Crystal record: TiTaV2Ge2 (P4mm)

The starting structure is a calculated one from the Open Quantum Materials Database.

We optimised the atoms and lattice with plane-wave r2SCAN in our DFT code, keeping the symmetry. For comparison we relaxed it with PBEsol (our DFT code).

Computing times, on virtual CPUs of a shared AMD EPYC server
Method | k-points | One run
r2SCAN (our DFT code) | 10×10×5 | 55 s on 1 CPU
PBEsol (our DFT code) | 10×10×5 | 31 s on 1 CPU
LAK (VASP) | 10×10×5 | not given
HSE06 (our DFT code) | 8×8×4 | 1.7 min on 2 CPUs
PBEsol+DMFT (w2dynamics) | 12×12×6 | not given
One run is the wall time to compute the 6-atom cell from scratch, at fixed geometry with those k-points, plus any analysis of its bands, orbitals and charges, which differs between methods. DMFT's k-points and times are for primitive cells, which can have fewer atoms, and one run covers its bands and all the iterations of its loop.

The plasma energy is the unscreened one, from the bands' slopes on the Fermi surface, which was sampled on a fine grid of its own, and not on the k-mesh. It is not the plasmon's energy, which is shifted by transitions between bands. Among metals that have been measured, Drude fits to optical data mostly come within 10% of such values for simple and noble metals. They are up to about 40% lower for transition metals and their compounds, and lower still for strongly correlated ones. The mean over directions is a root mean square, and can be far from the value in any one direction: here the values in the basal plane and along c differ by a factor of up to 1.5. Spin-orbit coupling can matter with Ta: in tests on metals with 5d elements, it lowered the plasma energy by 5% typically and 17% at most. The resistivity is only the part that phonons cause in a perfect, ordered crystal, by the Boltzmann equation with harmonic phonons and no thermal expansion. In tests, half of 74 compounds measured 1.1 to 2 times r2SCAN's value, or 1.2 to 2.1 times PBEsol's, in part from their defects. A quarter measured more, carbides often several times as much, and a few about a third less than was computed. Spin-orbit coupling is left out, and can matter with Ta: in tests with Ta, W, Re, Ir and Pt, leaving it out put the resistivity 4 to 36% low. The mean over directions is the inverse of the mean conductivity, and is near a polycrystal's value.

The crystal is tetragonal (P4mm). Its primitive cell in POSCAR format:
TiTaV2Ge2
1.0
3.5732 0 0
0 3.5732 0
0 0 7.0702
Ti V Ge Ta
1 2 2 1
Direct
0 0 0.9997
0.5 0 0.6353
0 0.5 0.6353
0 0 0.3746
0.5 0.5 0.8961
0.5 0.5 0.2703

Property | r2SCAN | PBEsol
Formation energy (eV/atom) | −0.548 | −0.540
Volume per atom (Å³) | 15.05 | 14.77
Resistivity from phonons at 300 K (mean over directions), in μΩ cm | 24.3 | 24.0
Drude plasma energy (mean over directions), in eV | 3.52 | 3.70

It has no band gap in r2SCAN, and the states at the Fermi level are mainly V d and Ti d. It has none in HSE06 either. Dynamical mean-field theory (PBEsol+DMFT in w2dynamics; U = 3.7 eV and J = 0.57 eV on Ti d; U = 4.9 eV and J = 0.64 eV on V d) describes the paramagnet at 600 K. Such results depend on U and J. The paramagnet is a Fermi liquid. It has a mass enhancement of 1.2 and no large unscreened d moment.

At 0 K, r2SCAN finds no imaginary vibration in a supercell of 192 atoms, though the machine-learned potential PET-OMAD-S finds almost no stiffness against one strain.